Relaxed structures: Zn2NiO3

Biaxial strain was applied to Zn2NiO3 in the (0001) plane. Positive strain is tensile. Indices refer to the conventional cell of the ordered crystal (P-3m1). On the cubic axes of the simpler crystal in which Zn and Ni aren't told apart, (0001) is of the type {111}. The atoms and the rest of the lattice relaxed, so that the only stress is the imposed one.

Zn2NiO3 (P-3m1), -1% biaxial strain in the (0001) plane, spin-polarized, relaxed in PBE:
{"group": "P-3m1", "cell": {"a": 3.009, "c": 7.475}, "sites": [["Ni", "1b", 0, 0, 0.5], ["O", "1a", 0, 0, 0], ["O", "2d", "1/3", "2/3", 0.6618], ["Zn", "2d", "1/3", "2/3", 0.1696]]}

Zn2NiO3 (P-3m1), -2% biaxial strain in the (0001) plane, spin-polarized, relaxed in PBE:
{"group": "P-3m1", "cell": {"a": 2.979, "c": 7.545}, "sites": [["Ni", "1b", 0, 0, 0.5], ["O", "1a", 0, 0, 0], ["O", "2d", "1/3", "2/3", 0.662], ["Zn", "2d", "1/3", "2/3", 0.1693]]}

Zn2NiO3 (P-3m1), -3% biaxial strain in the (0001) plane, spin-polarized, relaxed in PBE:
{"group": "P-3m1", "cell": {"a": 2.948, "c": 7.616}, "sites": [["Ni", "1b", 0, 0, 0.5], ["O", "1a", 0, 0, 0], ["O", "2d", "1/3", "2/3", 0.6623], ["Zn", "2d", "1/3", "2/3", 0.1691]]}

Zn2NiO3 (P-3m1), -3% biaxial strain in the (0001) plane, other dimensions held, spin-polarized, relaxed in PBE:
{"group": "P-3m1", "cell": {"a": 2.948, "c": 7.406}, "sites": [["Ni", "1b", 0, 0, 0.5], ["O", "1a", 0, 0, 0], ["O", "2d", "1/3", "2/3", 0.662], ["Zn", "2d", "1/3", "2/3", 0.1694]]}
